Relaxed structures: PbMgSe2

Shear strain was applied to PbMgSe2 between [010] and [100]. The strain is the decrease of the right angle between them, in hundredths of a radian. Indices refer to the conventional cell of the ordered crystal (Pmmn). Only the atoms relaxed in the strained cells.

PbMgSe2 (Pmmn), relaxed in r2SCAN+rVV10 (VASP):
{"group": "Pmmn", "origin": 2, "cell": {"a": 4.331, "b": 4.495, "c": 11.848}, "sites": [["Mg", "2a", 0.25, 0.25, 0.4922], ["Pb", "2a", 0.25, 0.25, 0.8804], ["Se", "2a", 0.25, 0.25, 0.1161], ["Se", "2b", 0.25, 0.75, 0.3877]]}

PbMgSe2 (Pmmn), +1.5% shear strain between [010] and [100], relaxed in r2SCAN+rVV10 (VASP):
{"group": "P2/c", "cell": {"a": 4.33, "b": 11.845, "c": 6.195, "beta": 133.48}, "sites": [["Mg", "2e", 0, 0.4922, 0.75], ["Pb", "2e", 0, 0.1196, 0.25], ["Se", "2e", 0, 0.1161, 0.75], ["Se", "2f", 0.5, 0.3876, 0.25]]}

PbMgSe2 (Pmmn), +1.5% shear strain between [010] and [100], relaxed in rev-vdW-DF2 (Quantum ESPRESSO):
{"group": "P2/c", "cell": {"a": 4.346, "b": 11.883, "c": 6.214, "beta": 133.51}, "sites": [["Mg", "2e", 0, 0.4926, 0.75], ["Pb", "2e", 0, 0.1186, 0.25], ["Se", "2e", 0, 0.1182, 0.75], ["Se", "2f", 0.5, 0.3854, 0.25]]}

PbMgSe2 (Pmmn), +3% shear strain between [010] and [100], relaxed in r2SCAN+rVV10 (VASP):
{"group": "P2/c", "cell": {"a": 4.331, "b": 11.845, "c": 6.148, "beta": 133.04}, "sites": [["Mg", "2e", 0, 0.4922, 0.75], ["Pb", "2e", 0, 0.1196, 0.25], ["Se", "2e", 0, 0.1161, 0.75], ["Se", "2f", 0.5, 0.3876, 0.25]]}

PbMgSe2 (Pmmn), +3% shear strain between [010] and [100], relaxed in rev-vdW-DF2 (Quantum ESPRESSO):
{"group": "P2/c", "cell": {"a": 4.346, "b": 11.883, "c": 6.168, "beta": 133.06}, "sites": [["Mg", "2e", 0, 0.4926, 0.75], ["Pb", "2e", 0, 0.1187, 0.25], ["Se", "2e", 0, 0.1182, 0.75], ["Se", "2f", 0.5, 0.3854, 0.25]]}

PbMgSe2 (Pmmn), +4.5% shear strain between [010] and [100], relaxed in r2SCAN+rVV10 (VASP):
{"group": "P2/c", "cell": {"a": 4.331, "b": 11.845, "c": 6.101, "beta": 132.59}, "sites": [["Mg", "2e", 0, 0.4921, 0.75], ["Pb", "2e", 0, 0.1197, 0.25], ["Se", "2e", 0, 0.116, 0.75], ["Se", "2f", 0.5, 0.3876, 0.25]]}

PbMgSe2 (Pmmn), +4.5% shear strain between [010] and [100], relaxed in rev-vdW-DF2 (Quantum ESPRESSO):
{"group": "P2/c", "cell": {"a": 4.347, "b": 11.883, "c": 6.121, "beta": 132.61}, "sites": [["Mg", "2e", 0, 0.4925, 0.75], ["Pb", "2e", 0, 0.1187, 0.25], ["Se", "2e", 0, 0.1181, 0.75], ["Se", "2f", 0.5, 0.3853, 0.25]]}
